PbSrSn2O6 (P4mm)

This crystal was derived from BaSrTi2O6 (P4mm; itself made from BaTiO3 by substitution) by replacing Ba by Pb, then replacing Ti by Sn.

How was it computed?
VASP relaxed the cell in PBE, with PBE PAW potentials (O, Sr_sv, Sn_d, Pb_d), a 520 eV cutoff, Gaussian smearing of 0.02 eV. That geometry also served for the hybrid HSE06 (our DFT code). A copy was also relaxed with the machine-learned potential SevenNet-0.

Computing times, on virtual CPUs of a shared Intel Xeon (Granite Rapids) server
Method | k-points | One run
PBE (VASP) | 6×6×3 | not given
HSE06 (our DFT code) | 3×3×2 | 58 s on 1 CPU
SevenNet-0 | n/a | under 1 s on 1 CPU
One run is the wall time to compute the 10-atom cell from scratch, at fixed geometry with those k-points, plus any analysis of its bands, orbitals and charges, which differs between methods.

A machine-learned potential finds that this structure, once disturbed, distorts and gains at least 43 meV per atom. The HSE06 k-mesh misses a band edge, which was reached by a step of 0.30 eV along the PBE bands. Spin-orbit coupling is left out of the properties listed below, though the crystal holds Pb.

Where are the atoms?
The crystal is tetragonal (P4mm). Its primitive cell in POSCAR format:
PbSrSn2O6
1.0
4.1201 0 0
0 4.1201 0
0 0 8.2956
O Sn Sr Pb
6 2 1 1
Direct
0 0.5 0.0266
0.5 0 0.0266
0 0 0.2838
0 0.5 0.518
0.5 0 0.518
0 0 0.7868
0 0 0.0395
0 0 0.5393
0.5 0.5 0.31
0.5 0.5 0.8113

What is known of its stability?
At 0 K, PBE finds it unstable, with imaginary vibration at the zone centre (down to 78i cm⁻¹).

What does the calculation predict?
Property | Method and value
Band gap (eV) | PBE gives 0.92, HSE06 gives 2.53
Formation energy (eV/atom) | PBE gives −1.765, SevenNet-0 gives −1.811
Volume per atom (Å³) | PBE gives 14.08, SevenNet-0 gives 14.09
Harmonic-mean electron mass (m_e) | PBE gives 0.216
Mean electronic permittivity | PBE gives 5.20

In PBE the gap is indirect; the valence edge is mainly O p; the conduction edge is mainly Sn s.